Crystal record: SrMnV3O10 (P-1)

The starting structure is that of SrV4O10 (P-1), with the V on one of its sites replaced by Mn.

VASP relaxed the atoms and the lattice in PBE+U, with PBE PAW potentials (O, V_pv, Mn_pv, Sr_sv), a 520 eV cutoff, Gaussian smearing of 0.05 eV, U = 3.25 eV on V d, U = 3.9 eV on Mn d and 4×3×3 k-points along the computed cell's own vectors. r2SCAN was run once at that geometry, with no U, from the same starting spins. The spins are collinear and spin–orbit coupling is left out, so no moment has an orbital part. An atom's moment is the part within a sphere round it, so the atoms' moments needn't add up to the cell's. In a test, such moments on V to Ni lay typically 0.2 to 0.4 μB from measured ordered moments. In a test, a search of spin orders like the one below ended with antiparallel spins for three in four known antiferromagnets, and with parallel ones for seven in eight ferromagnets.

Computing times, on virtual CPUs of a shared Intel Xeon server
Method | k-points | Work | Runs | Total CPU time
PBE+U (VASP) | 4×3×3 | 1 cell of 30 atoms, relaxed | 5 | 6.8 h
r2SCAN (VASP) | 4×3×3 | 1 cell of 30 atoms, fixed geometry | 1 | 3.1 h
A total includes any relaxation, mostly from another method's geometry, and further runs for band edges, spin states, other properties or references, whose cells and meshes can differ.

The PBE+U formation energy is against the pure elements, each relaxed by the same method but with no U on V or Mn. It includes the fitted corrections of Wang et al. (2021) that the Materials Project uses: −0.687 eV for each O, −1.700 eV for each V and −1.668 eV for each Mn. In a test on known compounds, such values lay typically 0.05 eV per atom from measured enthalpies, and over 0.18 in one case of ten. It doesn't show whether the crystal is stable against other compounds.

Property | Method and value
Net spin moment of the 30-atom cell | PBE+U gives 8.00 μB, r2SCAN gives 8.00 μB
Formation energy | PBE+U gives −2.392 eV/atom
Volume | PBE+U gives 13.43 Å³ per atom

In PBE+U the state given has parallel spins, and a gap at the computed k-points. Its spins started with sizes of 3 μB on V and 5 μB on Mn. The crystal was first relaxed from a start with parallel spins, and two other patterns of signs were then tried at that geometry. The first state is the one given. The nearest other had antiparallel spins that cancel, and lay 1 meV per atom of Mn or V above it. So small a difference leaves the true order open. The relaxation kept the symmetry of the atoms and their starting spins. Any distortions of under 0.02 Å were then averaged out.

The crystal is triclinic (P-1). Its 30-atom cell in fractional coordinates:
a, b, c = 6.218, 7.46, 9.07 Å; α, β, γ = 90.62°, 88.95°, 73.31°
O 0.9179 0.0121 0.1572
O 0.91 0.5283 0.1529
O 0.8468 0.5337 0.6048
O 0.8439 0.0459 0.5948
O 0.8075 0.2966 0.3548
O 0.8025 0.7994 0.3659
O 0.5606 0.1383 0.8251
O 0.5498 0.5935 0.8458
O 0.5404 0.6121 0.3982
O 0.5338 0.1147 0.3882
O 0.4662 0.8853 0.6118
O 0.4596 0.3879 0.6018
O 0.4502 0.4065 0.1542
O 0.4394 0.8617 0.1749
O 0.1975 0.2006 0.6341
O 0.1925 0.7034 0.6452
O 0.1561 0.9541 0.4052
O 0.1532 0.4663 0.3952
O 0.09 0.4717 0.8471
O 0.0821 0.9879 0.8428
V 0.8762 0.5321 0.3354
V 0.1238 0.4679 0.6646
V 0.8798 0.0291 0.3407
V 0.5285 0.6183 0.6613
V 0.4715 0.3817 0.3387
V 0.1202 0.9709 0.6593
Mn 0.5228 0.125 0.6397
Mn 0.4772 0.875 0.3603
Sr 0.7889 0.2854 0.9695
Sr 0.2111 0.7146 0.0305

Spin moments in μB, in the same order of atoms:
PBE+U: −0.02 −0.01 −0.06 −0.04 −0.02 −0.04 0.10 −0.09 −0.04 −0.03 −0.03 −0.04 −0.09 0.10 −0.04 −0.02 −0.04 −0.06 −0.01 −0.02 0.16 0.16 0.09 1.01 1.01 0.09 2.87 2.87 0.00 0.00
r2SCAN: −0.01 −0.02 −0.08 −0.03 −0.01 −0.03 0.22 −0.10 −0.01 0.00 0.00 −0.01 −0.10 0.22 −0.03 −0.01 −0.03 −0.08 −0.02 −0.01 0.28 0.28 0.11 0.89 0.89 0.11 2.62 2.62 0.00 0.00